Relaxed structures: CrPt4PdP

In CrPt4PdP, one Pt atom in 16 was replaced by Ni, Ga or Ir. All runs used one cell of 28 atoms, in which the atoms and the lattice relaxed.

CrPt4PdP (P4/mmm), spin-polarized, relaxed in PBEsol:
{"group": "P4/mmm", "cell": {"a": 3.892, "c": 6.789}, "sites": [["Cr", "1a", 0, 0, 0], ["P", "1d", 0.5, 0.5, 0.5], ["Pd", "1c", 0.5, 0.5, 0], ["Pt", "4i", 0, 0.5, 0.288]]}

Ni substituting for Pt in CrPt4PdP (P4/mmm), 1 in 16, spin-polarized, relaxed in PBEsol:
28
Lattice="0 7.812 0 -7.7011 0 0 3.8505 3.906 6.7639" pbc="T T T"
Cr -3.851 0.007 0.01
Cr 0 0.001 0
Pd -5.839 1.953 0.026
Pd -1.862 1.953 0.026
Cr -3.851 3.899 0.01
Cr 0 3.905 0
Pd -5.783 5.859 0
Pd -1.918 5.859 0
Pt -3.851 1.953 1.926
Pt -5.824 3.875 1.948
Pt -1.877 3.875 1.948
Pt -3.851 5.859 1.948
Pt -5.824 7.843 1.948
Pt -1.877 7.843 1.948
Ni 0 1.953 2.007
Pt 0 5.859 1.955
P -1.872 1.953 3.339
P 1.872 1.953 3.339
P -1.919 5.859 3.383
P 1.919 5.859 3.383
Pt -1.926 3.908 4.821
Pt 1.926 3.908 4.821
Pt -3.851 5.859 4.799
Pt -1.926 7.81 4.821
Pt 1.926 7.81 4.821
Pt -3.851 9.765 4.767
Pt 0 9.765 4.798
Pt 0 5.859 4.85

Ni substituting for Pt in CrPt4PdP (P4/mmm), 1 in 16, spin-polarized, relaxed in r2SCAN:
28
Lattice="0 7.8576 0 -7.7172 0 0 3.8586 3.9288 6.8585" pbc="T T T"
Cr -3.859 0.009 0.01
Cr 0 -0.001 0
Pd -5.858 1.964 0.025
Pd -1.859 1.964 0.025
Cr -3.859 3.92 0.01
Cr 0 3.93 0
Pd -5.8 5.893 0.001
Pd -1.917 5.893 0.001
Pt -3.859 1.964 1.957
Pt -5.848 3.891 1.984
Pt -1.869 3.891 1.984
Pt -3.859 5.893 1.979
Pt 0 5.893 2.014
Pt -5.848 7.895 1.984
Pt -1.869 7.895 1.984
Ni 0 1.964 2.066
P -1.881 1.964 3.388
P 1.881 1.964 3.388
P -1.924 5.893 3.43
P 1.924 5.893 3.43
Pt -3.859 5.893 4.837
Pt -3.859 9.822 4.811
Pt -1.937 3.932 4.879
Pt 1.937 3.932 4.879
Pt 0 5.893 4.913
Pt -1.937 7.854 4.879
Pt 1.937 7.854 4.879
Pt 0 9.822 4.852

Ga substituting for Pt in CrPt4PdP (P4/mmm), 1 in 16, spin-polarized, relaxed in PBEsol:
28
Lattice="0 7.749 0 -7.7874 0 0 3.8937 3.8745 6.8536" pbc="T T T"
Cr -3.894 3.87 0.014
Pd -5.812 5.812 0.031
Pd -1.975 5.812 0.031
Cr -3.894 7.753 0.014
Ga 0 1.937 1.699
Pt -3.894 1.937 1.968
Pt -5.908 3.813 2
Pt -1.879 3.813 2
Pt -3.894 5.812 2.004
Pt 0 5.812 1.994
Pt -5.908 7.811 2
Pt -1.879 7.811 2
P -1.944 5.812 3.427
P 1.944 5.812 3.427
P -5.778 9.686 3.494
P -2.009 9.686 3.494
Pt 0 9.686 4.84
Pt -1.935 3.881 4.884
Pt 1.935 3.881 4.884
Pt -3.894 5.812 4.857
Pt 0 5.812 4.89
Pt -1.935 7.742 4.884
Pt 1.935 7.742 4.884
Pt -3.894 9.686 4.903
Cr -3.894 7.811 6.81
Cr -3.894 11.562 6.81
Pd -1.968 5.812 6.852
Pd 1.968 5.812 6.852

Ga substituting for Pt in CrPt4PdP (P4/mmm), 1 in 16, spin-polarized, relaxed in r2SCAN:
28
Lattice="0 7.7923 0 -7.818 0 0 3.909 3.8962 6.9357" pbc="T T T"
Pd -5.892 1.948 0.001
Pd -1.926 1.948 0.001
Cr -3.909 3.893 0.016
Pd -5.833 5.844 0.032
Pd -1.985 5.844 0.032
Cr -3.909 7.795 0.016
Ga 0 1.948 1.721
Pt -3.909 1.948 2.005
Pt -5.941 3.822 2.039
Pt -1.877 3.822 2.039
Pt -3.909 5.844 2.041
Pt 0 5.844 2.039
Pt -5.941 7.866 2.039
Pt -1.877 7.866 2.039
P -1.951 5.844 3.472
P 1.951 5.844 3.472
P -5.792 9.74 3.542
P -2.026 9.74 3.542
Pt -1.942 3.905 4.927
Pt 1.942 3.905 4.927
Pt -3.909 5.844 4.9
Pt 0 5.844 4.942
Pt -1.942 7.784 4.927
Pt 1.942 7.784 4.927
Pt -3.909 9.74 4.949
Pt 0 9.74 4.859
Cr -3.909 7.856 6.89
Cr -3.909 11.625 6.89

Ir substituting for Pt in CrPt4PdP (P4/mmm), 1 in 16, spin-polarized, relaxed in PBEsol:
28
Lattice="0 7.7937 0 -7.7657 0 0 3.8828 3.8969 6.7704" pbc="T T T"
Cr 0 0.047 0.042
Pd -5.812 1.948 0.001
Pd -1.954 1.948 0.001
Cr 0 3.849 0.042
Ir 0 1.948 1.942
Pt -5.83 3.899 1.941
Pt -1.935 3.899 1.941
Pt -3.883 5.845 1.942
Pt -5.83 7.791 1.941
Pt -1.935 7.791 1.941
Pt -3.883 1.948 1.956
Pt 0 5.845 1.958
P -1.913 1.948 3.363
P 1.913 1.948 3.363
P -5.819 5.845 3.386
P -1.947 5.845 3.386
Pt -1.948 3.897 4.823
Pt 1.948 3.897 4.823
Pt -3.883 5.845 4.828
Pt 0 5.845 4.819
Pt -1.948 7.794 4.823
Pt 1.948 7.794 4.823
Pt -3.883 9.742 4.822
Pt 0 9.742 4.814
Cr 0 7.802 6.766
Pd -1.952 9.742 6.767
Pd 1.952 9.742 6.767
Cr 0 11.682 6.766

Ir substituting for Pt in CrPt4PdP (P4/mmm), 1 in 16, spin-polarized, relaxed in r2SCAN:
28
Lattice="0 7.8417 0 -7.7832 0 0 3.8916 3.9209 6.8642" pbc="T T T"
Cr 0 0.048 0.041
Pd -5.815 1.96 0
Pd -1.969 1.96 0
Cr 0 3.872 0.041
Pt -3.892 1.96 2.013
Ir 0 1.96 1.979
Pt -5.838 3.922 1.98
Pt -1.945 3.922 1.98
Pt -3.892 5.881 1.997
Pt 0 5.881 1.993
Pt -5.838 7.84 1.98
Pt -1.945 7.84 1.98
P -1.913 1.96 3.406
P 1.913 1.96 3.406
P -5.833 5.881 3.433
P -1.95 5.881 3.433
Pt -1.947 3.919 4.877
Pt 1.947 3.919 4.877
Pt -3.892 5.881 4.884
Pt 0 5.881 4.858
Pt -1.947 7.843 4.877
Pt 1.947 7.843 4.877
Pt -3.892 9.802 4.889
Pt 0 9.802 4.856
Cr 0 7.851 6.86
Pd -1.949 9.802 6.862
Pd 1.949 9.802 6.862
Cr 0 11.753 6.86
